Relaxed structures: Al3NPAs

Biaxial strain was applied to Al3NPAs in the (11-20) plane. Positive strain is tensile. Indices refer to the conventional cell of the ordered crystal (P3m1). The atoms and the rest of the lattice relaxed, so that the only stress is the imposed one.

Al3NPAs (P3m1), relaxed in TM (VASP):
{"group": "P3m1", "cell": {"a": 3.644, "c": 9.072}, "sites": [["Al", "1a", 0, 0, 0.9944], ["Al", "1b", "1/3", "2/3", 0.3772], ["Al", "1c", "2/3", "1/3", 0.637], ["As", "1a", 0, 0, 0.2613], ["N", "1b", "1/3", "2/3", 0.5851], ["P", "1c", "2/3", "1/3", 0.895]]}

Al3NPAs (P3m1), relaxed in HSE12 (VASP):
{"group": "P3m1", "cell": {"a": 3.65, "c": 9.036}, "sites": [["Al", "1a", 0, 0, 0.9953], ["Al", "1b", "1/3", "2/3", 0.375], ["Al", "1c", "2/3", "1/3", 0.6378], ["As", "1a", 0, 0, 0.2626], ["N", "1b", "1/3", "2/3", 0.5831], ["P", "1c", "2/3", "1/3", 0.8962]]}

Al3NPAs (P3m1), -0.5% biaxial strain in the (11-20) plane, relaxed in r2SCAN (VASP):
{"group": "Cm", "cell": {"a": 6.311, "b": 3.679, "c": 9.033, "beta": 90.0}, "sites": [["Al", "2a", 0.0013, 0, 0.9943], ["Al", "2a", 0.165, 0.5, 0.6379], ["Al", "2a", 0.3337, 0, 0.3756], ["As", "2a", 0.4986, 0.5, 0.2619], ["N", "2a", 0.3346, 0, 0.5837], ["P", "2a", 0.1668, 0.5, 0.8966]]}

Al3NPAs (P3m1), -0.5% biaxial strain in the (11-20) plane, relaxed in PBEsol (Quantum ESPRESSO):
{"group": "Cm", "cell": {"a": 6.302, "b": 3.674, "c": 9.05, "beta": 90.0}, "sites": [["Al", "2a", 0.0016, 0, 0.994], ["Al", "2a", 0.1655, 0.5, 0.637], ["Al", "2a", 0.3334, 0, 0.3766], ["As", "2a", 0.4983, 0.5, 0.2616], ["N", "2a", 0.3343, 0, 0.5851], ["P", "2a", 0.167, 0.5, 0.8956]]}

Al3NPAs (P3m1), -0.5% biaxial strain in the (11-20) plane, relaxed in TM (VASP):
{"group": "Cm", "cell": {"a": 6.28, "b": 3.661, "c": 9.026, "beta": 90.0}, "sites": [["Al", "2a", 0.0018, 0, 0.9941], ["Al", "2a", 0.1655, 0.5, 0.6367], ["Al", "2a", 0.3332, 0, 0.3771], ["As", "2a", 0.4981, 0.5, 0.2614], ["N", "2a", 0.3342, 0, 0.5856], ["P", "2a", 0.1672, 0.5, 0.8952]]}

Al3NPAs (P3m1), -0.5% biaxial strain in the (11-20) plane, relaxed in HSE12 (VASP):
{"group": "Cm", "cell": {"a": 6.291, "b": 3.661, "c": 8.992, "beta": 90.0}, "sites": [["Al", "2a", 0.0013, 0, 0.995], ["Al", "2a", 0.1653, 0.5, 0.6375], ["Al", "2a", 0.333, 0, 0.3751], ["As", "2a", 0.499, 0.5, 0.2626], ["N", "2a", 0.3345, 0, 0.5836], ["P", "2a", 0.1669, 0.5, 0.8962]]}

Al3NPAs (P3m1), -0.5% biaxial strain in the (11-20) plane, relaxed in HSE06 (VASP):
{"group": "Cm", "cell": {"a": 6.308, "b": 3.671, "c": 9.006, "beta": 90.0}, "sites": [["Al", "2a", 0.0012, 0, 0.9948], ["Al", "2a", 0.1653, 0.5, 0.6377], ["Al", "2a", 0.333, 0, 0.3749], ["As", "2a", 0.4991, 0.5, 0.2625], ["N", "2a", 0.3345, 0, 0.5837], ["P", "2a", 0.1669, 0.5, 0.8964]]}

Al3NPAs (P3m1), +0.5% biaxial strain in the (11-20) plane, relaxed in r2SCAN (VASP):
{"group": "Cm", "cell": {"a": 6.374, "b": 3.645, "c": 9.123, "beta": 90.0}, "sites": [["Al", "2a", 0.001, 0, 0.0051], ["Al", "2a", 0.1673, 0.5, 0.6242], ["Al", "2a", 0.3311, 0, 0.3616], ["As", "2a", 0.499, 0.5, 0.7382], ["N", "2a", 0.1684, 0.5, 0.4171], ["P", "2a", 0.3332, 0, 0.1037]]}

Al3NPAs (P3m1), +0.5% biaxial strain in the (11-20) plane, relaxed in PBEsol (Quantum ESPRESSO):
{"group": "Cm", "cell": {"a": 6.366, "b": 3.64, "c": 9.141, "beta": 90.0}, "sites": [["Al", "2a", 0.0013, 0, 0.0054], ["Al", "2a", 0.1669, 0.5, 0.6231], ["Al", "2a", 0.3317, 0, 0.3625], ["As", "2a", 0.4986, 0.5, 0.7386], ["N", "2a", 0.1679, 0.5, 0.4157], ["P", "2a", 0.3335, 0, 0.1047]]}

Al3NPAs (P3m1), +0.5% biaxial strain in the (11-20) plane, relaxed in TM (VASP):
{"group": "Cm", "cell": {"a": 6.343, "b": 3.627, "c": 9.116, "beta": 90.0}, "sites": [["Al", "2a", 0.0016, 0, 0.0053], ["Al", "2a", 0.1668, 0.5, 0.6227], ["Al", "2a", 0.3318, 0, 0.3628], ["As", "2a", 0.4984, 0.5, 0.7388], ["N", "2a", 0.1678, 0.5, 0.4153], ["P", "2a", 0.3337, 0, 0.1051]]}

Al3NPAs (P3m1), +0.5% biaxial strain in the (11-20) plane, relaxed in HSE12 (VASP):
{"group": "Cm", "cell": {"a": 6.354, "b": 3.641, "c": 9.082, "beta": 90.0}, "sites": [["Al", "2a", 0.0008, 0, 0.0043], ["Al", "2a", 0.1667, 0.5, 0.6252], ["Al", "2a", 0.3314, 0, 0.3619], ["As", "2a", 0.4999, 0.5, 0.7373], ["N", "2a", 0.1681, 0.5, 0.4174], ["P", "2a", 0.3332, 0, 0.1038]]}

Al3NPAs (P3m1), +1% biaxial strain in the (11-20) plane, relaxed in r2SCAN (VASP):
{"group": "Cm", "cell": {"a": 6.406, "b": 3.629, "c": 9.169, "beta": 90.0}, "sites": [["Al", "2a", 0.0018, 0, 0.0049], ["Al", "2a", 0.1681, 0.5, 0.6241], ["Al", "2a", 0.3281, 0, 0.3614], ["As", "2a", 0.4986, 0.5, 0.7383], ["N", "2a", 0.1705, 0.5, 0.4175], ["P", "2a", 0.3329, 0, 0.1038]]}

Al3NPAs (P3m1), +1% biaxial strain in the (11-20) plane, relaxed in PBEsol (Quantum ESPRESSO):
{"group": "Cm", "cell": {"a": 6.397, "b": 3.622, "c": 9.187, "beta": 90.0}, "sites": [["Al", "2a", 0.0025, 0, 0.0054], ["Al", "2a", 0.1675, 0.5, 0.6226], ["Al", "2a", 0.3296, 0, 0.3623], ["As", "2a", 0.4974, 0.5, 0.7388], ["N", "2a", 0.1696, 0.5, 0.416], ["P", "2a", 0.3334, 0, 0.1049]]}

Al3NPAs (P3m1), +1% biaxial strain in the (11-20) plane, relaxed in TM (VASP):
{"group": "Cm", "cell": {"a": 6.375, "b": 3.613, "c": 9.162, "beta": 90.0}, "sites": [["Al", "2a", 0.0026, 0, 0.005], ["Al", "2a", 0.1671, 0.5, 0.6226], ["Al", "2a", 0.3298, 0, 0.3625], ["As", "2a", 0.4976, 0.5, 0.7388], ["N", "2a", 0.1692, 0.5, 0.4158], ["P", "2a", 0.3336, 0, 0.1052]]}

Al3NPAs (P3m1), +1% biaxial strain in the (11-20) plane, relaxed in HSE12 (VASP):
{"group": "Cm", "cell": {"a": 6.386, "b": 3.629, "c": 9.127, "beta": 90.0}, "sites": [["Al", "2a", 0.0015, 0, 0.0039], ["Al", "2a", 0.1673, 0.5, 0.6255], ["Al", "2a", 0.3285, 0, 0.3615], ["As", "2a", 0.4999, 0.5, 0.7372], ["N", "2a", 0.1699, 0.5, 0.418], ["P", "2a", 0.3329, 0, 0.1039]]}

Al3NPAs (P3m1), +1% biaxial strain in the (11-20) plane, relaxed in HSE06 (VASP):
{"group": "Cm", "cell": {"a": 6.403, "b": 3.626, "c": 9.142, "beta": 90.0}, "sites": [["Al", "2a", 0.0021, 0, 0.005], ["Al", "2a", 0.1678, 0.5, 0.6238], ["Al", "2a", 0.3281, 0, 0.3619], ["As", "2a", 0.4983, 0.5, 0.738], ["N", "2a", 0.1705, 0.5, 0.4172], ["P", "2a", 0.3332, 0, 0.1041]]}

Al3NPAs (P3m1), +1% biaxial strain in the (11-20) plane, other dimensions held, relaxed in r2SCAN (VASP):
{"group": "Cm", "cell": {"a": 6.406, "b": 3.662, "c": 9.169, "beta": 90.0}, "sites": [["Al", "2a", 0.0009, 0, 0.0052], ["Al", "2a", 0.1676, 0.5, 0.6243], ["Al", "2a", 0.3305, 0, 0.3614], ["As", "2a", 0.4992, 0.5, 0.738], ["N", "2a", 0.1687, 0.5, 0.4176], ["P", "2a", 0.3331, 0, 0.1035]]}

Al3NPAs (P3m1), +1% biaxial strain in the (11-20) plane, other dimensions held, relaxed in PBEsol (Quantum ESPRESSO):
{"group": "Cm", "cell": {"a": 6.397, "b": 3.657, "c": 9.187, "beta": 90.0}, "sites": [["Al", "2a", 0.0012, 0, 0.0054], ["Al", "2a", 0.1672, 0.5, 0.6233], ["Al", "2a", 0.3313, 0, 0.3623], ["As", "2a", 0.4988, 0.5, 0.7383], ["N", "2a", 0.1682, 0.5, 0.4163], ["P", "2a", 0.3333, 0, 0.1044]]}

Al3NPAs (P3m1), +1% biaxial strain in the (11-20) plane, other dimensions held, relaxed in TM (VASP):
{"group": "Cm", "cell": {"a": 6.375, "b": 3.644, "c": 9.162, "beta": 90.0}, "sites": [["Al", "2a", 0.0014, 0, 0.0053], ["Al", "2a", 0.167, 0.5, 0.6229], ["Al", "2a", 0.3315, 0, 0.3626], ["As", "2a", 0.4986, 0.5, 0.7385], ["N", "2a", 0.1681, 0.5, 0.4159], ["P", "2a", 0.3335, 0, 0.1048]]}

Al3NPAs (P3m1), +1% biaxial strain in the (11-20) plane, other dimensions held, relaxed in HSE12 (VASP):
{"group": "Cm", "cell": {"a": 6.386, "b": 3.65, "c": 9.127, "beta": 90.0}, "sites": [["Al", "2a", 0.0009, 0, 0.0042], ["Al", "2a", 0.1669, 0.5, 0.6255], ["Al", "2a", 0.3302, 0, 0.3616], ["As", "2a", 0.0001, 0, 0.7371], ["N", "2a", 0.1688, 0.5, 0.418], ["P", "2a", 0.3331, 0, 0.1036]]}

Al3NPAs (P3m1), +1% biaxial strain in the (11-20) plane, other dimensions held, relaxed in HSE06 (VASP):
{"group": "Cm", "cell": {"a": 6.403, "b": 3.66, "c": 9.142, "beta": 90.0}, "sites": [["Al", "2a", 0.0008, 0, 0.0044], ["Al", "2a", 0.167, 0.5, 0.6258], ["Al", "2a", 0.3303, 0, 0.3614], ["As", "2a", 0.0002, 0, 0.7372], ["N", "2a", 0.1687, 0.5, 0.4179], ["P", "2a", 0.333, 0, 0.1034]]}
